Relaxed structures: Al8As7Sb

One point defect at a time was put into Al8As7Sb: Al vacancy (site 5 of 8); Al vacancy (site 6 of 8); Al-on-As antisite (site 4 of 7). The perfect cell has 32 atoms. Its lattice was held, and the atoms relaxed.

Al8As7Sb (Cm), relaxed in PBEsol:
{"group": "Cm", "cell": {"a": 13.442, "b": 4.058, "c": 14.042, "beta": 100.09}, "sites": [["Al", "2a", 0.001, 0.5, 0.2528], ["Al", "2a", 0.012, 0, 0.002], ["Al", "2a", 0.2438, 0, 0.8626], ["Al", "2a", 0.2474, 0.5, 0.6212], ["Al", "2a", 0.2501, 0, 0.3779], ["Al", "2a", 0.2504, 0.5, 0.1362], ["Al", "2a", 0.4964, 0, 0.7475], ["Al", "2a", 0.499, 0.5, 0.4999], ["As", "2a", 0.0589, 0, 0.8394], ["As", "2a", 0.0607, 0.5, 0.5927], ["As", "2a", 0.0633, 0, 0.3452], ["As", "2a", 0.0658, 0.5, 0.0982], ["As", "2a", 0.3102, 0, 0.7112], ["As", "2a", 0.3123, 0.5, 0.4685], ["As", "2a", 0.3149, 0, 0.2254], ["Sb", "2a", 0.3136, 0.5, 0.9695]]}

A neutral Al vacancy (site 5 of 8) in Al8As7Sb (Cm), 32-atom cell, relaxed in PBEsol:
31
Lattice="6.7208 2.0291 -0.0037 0 8.1165 0 4.2692 -2.0291 13.8224" pbc="T T T"
Sb 2.422 4.06 0.411
Sb 2.44 8.121 0.398
Al 3.138 2.035 1.955
Al 3.123 6.092 1.958
As 5.569 2.044 2.228
As 5.548 6.115 2.262
Al 6.164 4.069 3.568
Al 6.138 8.156 3.603
As 1.873 2.029 4.037
As 1.858 6.12 4.039
Al 2.518 4.072 5.284
Al 2.495 0.018 5.369
As 4.943 4.081 5.713
As 4.956 8.2 5.811
Al 5.535 6.103 6.965
As 7.7 2.01 7.287
As 7.961 6.075 7.374
Al 8.554 3.969 8.519
Al 8.529 8.169 8.538
As 4.324 1.961 8.766
As 4.236 6.07 9.066
Al 4.86 0.037 10.242
Al 4.839 3.951 10.196
As 7.294 -0.005 10.678
As 7.291 4.036 10.654
Al 7.956 2.023 11.903
Al 7.956 6.069 11.88
As 10.349 2.042 12.431
As 10.354 6.062 12.405
Al 10.826 -0.009 13.756
Al 10.799 4.063 13.798

A neutral Al vacancy (site 6 of 8) in Al8As7Sb (Cm), 32-atom cell, relaxed in PBEsol:
31
Lattice="6.7208 2.0291 -0.0037 0 8.1165 0 4.2692 -2.0291 13.8224" pbc="T T T"
Al 6.543 6.098 -0.003
Sb 2.456 8.138 0.406
Sb 2.422 4.124 0.546
Al 3.127 2.018 2.055
Al 3.101 6.201 2.133
As 5.569 2.038 2.248
As 5.554 6.136 2.269
Al 6.205 4.082 3.526
Al 6.195 8.15 3.606
As 1.868 1.963 4.141
As 1.887 6.326 4.304
Al 2.454 4.091 5.214
As 4.893 4.043 5.625
As 4.698 8.07 5.558
Al 5.482 1.939 6.797
Al 5.487 6.112 6.849
As 7.994 1.929 7.001
As 7.92 6.048 7.338
Al 8.558 3.937 8.425
Al 8.556 8.126 8.491
As 4.266 1.994 8.984
As 4.256 6.074 9.02
Al 4.862 -0.013 10.3
Al 4.868 4.03 10.271
As 7.324 4.001 10.62
As 7.311 0.025 10.671
Al 7.978 6.063 11.855
Al 7.942 2.034 11.978
As 10.364 6.083 12.441
As 10.351 2.035 12.471
Al 10.83 -0.001 13.804

A neutral Al vacancy (site 6 of 8) in Al8As7Sb (Cm), 32-atom cell, relaxed in r2SCAN:
31
Lattice="6.7283 2.0304 -0.0029 0 8.1216 0 4.2757 -2.0304 13.8401" pbc="T T T"
Sb 2.445 8.136 0.408
Sb 2.419 4.086 0.49
Al 3.142 2.015 2.012
Al 3.1 6.15 2.046
As 5.574 2.032 2.246
As 5.537 6.118 2.242
Al 6.175 4.081 3.523
Al 6.175 8.127 3.577
As 1.845 2.074 4.061
As 1.868 6.169 4.167
Al 2.488 4.081 5.285
As 4.798 8.093 5.6
As 4.921 4.053 5.653
Al 5.503 1.964 6.849
Al 5.507 6.118 6.883
As 7.986 1.98 7.126
As 7.94 6.069 7.377
Al 8.565 3.975 8.497
Al 8.576 8.147 8.523
As 4.27 2.01 9.024
As 4.269 6.085 9.045
Al 4.874 -0.006 10.319
Al 4.874 4.044 10.304
As 7.321 0.02 10.688
As 7.325 4.027 10.671
Al 7.984 6.081 11.895
Al 7.956 2.03 11.967
As 10.356 2.032 12.48
As 10.369 6.09 12.467
Al 10.84 0.002 13.819
Al 10.822 4.063 13.825

A neutral Al-on-As antisite (site 4 of 7) in Al8As7Sb (Cm), 32-atom cell, spin-polarized, relaxed in PBEsol:
32
Lattice="6.7208 2.0291 -0.0037 0 8.1165 0 4.2692 -2.0291 13.8224" pbc="T T T"
Sb 2.432 4.047 0.391
Sb 2.426 8.121 0.458
Al 3.095 2.046 1.909
Al 3.116 6.062 1.874
As 5.518 2.038 2.216
As 5.535 6.08 2.205
Al 6.136 4.058 3.488
Al 6.126 8.118 3.465
As 1.811 6.062 3.936
As 1.824 2.028 3.996
Al 2.506 -0.043 5.147
Al 2.438 4.069 5.213
As 4.854 4.107 5.597
As 4.913 8.12 5.617
Al 5.391 2.072 6.881
Al 5.494 6.096 6.913
Al 7.884 2.026 7.329
As 7.929 6.082 7.324
Al 8.635 8.05 8.622
Al 8.563 4.116 8.662
As 4.271 2.041 9.075
As 4.323 6.056 9.081
Al 4.897 -0.002 10.322
Al 4.917 4.043 10.366
As 7.33 -0.008 10.705
As 7.331 4.075 10.77
Al 7.993 2.017 11.928
Al 7.964 6.108 11.988
As 10.373 2.024 12.459
As 10.353 6.095 12.477
Al 10.839 0.003 13.803
Al 10.835 4.057 13.785

A neutral Al-on-As antisite (site 4 of 7) in Al8As7Sb (Cm), 32-atom cell, spin-polarized, relaxed in r2SCAN:
32
Lattice="6.7283 2.0304 -0.0029 0 8.1216 0 4.2757 -2.0304 13.8401" pbc="T T T"
Sb 2.434 4.054 0.403
Sb 2.43 8.124 0.445
Al 3.096 2.041 1.905
Al 3.114 6.076 1.883
As 5.52 2.037 2.218
As 5.536 6.085 2.21
Al 6.131 4.059 3.496
Al 6.13 8.124 3.472
As 1.808 6.073 3.95
As 1.819 2.034 3.993
Al 2.524 -0.03 5.137
Al 2.438 4.073 5.222
As 4.853 4.098 5.609
As 4.912 8.114 5.622
Al 5.401 2.061 6.894
Al 5.5 6.09 6.922
As 7.939 6.089 7.333
Al 7.877 2.03 7.357
Al 8.652 8.053 8.634
Al 8.599 4.128 8.666
As 4.285 2.045 9.096
As 4.333 6.063 9.094
Al 4.907 -0.001 10.341
Al 4.929 4.051 10.381
As 7.345 -0.005 10.72
As 7.348 4.071 10.769
Al 8.002 2.021 11.951
Al 7.981 6.106 11.99
As 10.383 2.025 12.479
As 10.368 6.097 12.494
Al 10.852 0.002 13.821
Al 10.85 4.059 13.807
